Relaxed structures: NiCu5

In NiCu5, every Ni atom was replaced by Co or Pt. Each began in the structure of NiCu5, and the atoms and the lattice relaxed within its symmetry.

NiCu5 (P-3m1), relaxed in PBEsol (VASP):
{"group": "P-3m1", "cell": {"a": 2.507, "c": 12.284}, "sites": [["Cu", "1a", 0, 0, 0], ["Cu", "2d", "1/3", "2/3", 0.168], ["Cu", "2d", "1/3", "2/3", 0.6639], ["Ni", "1b", 0, 0, 0.5]]}

PtCu5 (P-3m1), relaxed in PBEsol (VASP):
{"group": "P-3m1", "cell": {"a": 2.615, "c": 12.374}, "sites": [["Cu", "1a", 0, 0, 0], ["Cu", "2d", "1/3", "2/3", 0.162], ["Cu", "2d", "1/3", "2/3", 0.6769], ["Pt", "1b", 0, 0, 0.5]]}

PtCu5 (P-3m1), held on the lattice of NiCu5, relaxed in PBEsol (VASP):
{"group": "P-3m1", "cell": {"a": 2.507, "c": 12.284}, "sites": [["Cu", "1a", 0, 0, 0], ["Cu", "2d", "1/3", "2/3", 0.1611], ["Cu", "2d", "1/3", "2/3", 0.6785], ["Pt", "1b", 0, 0, 0.5]]}
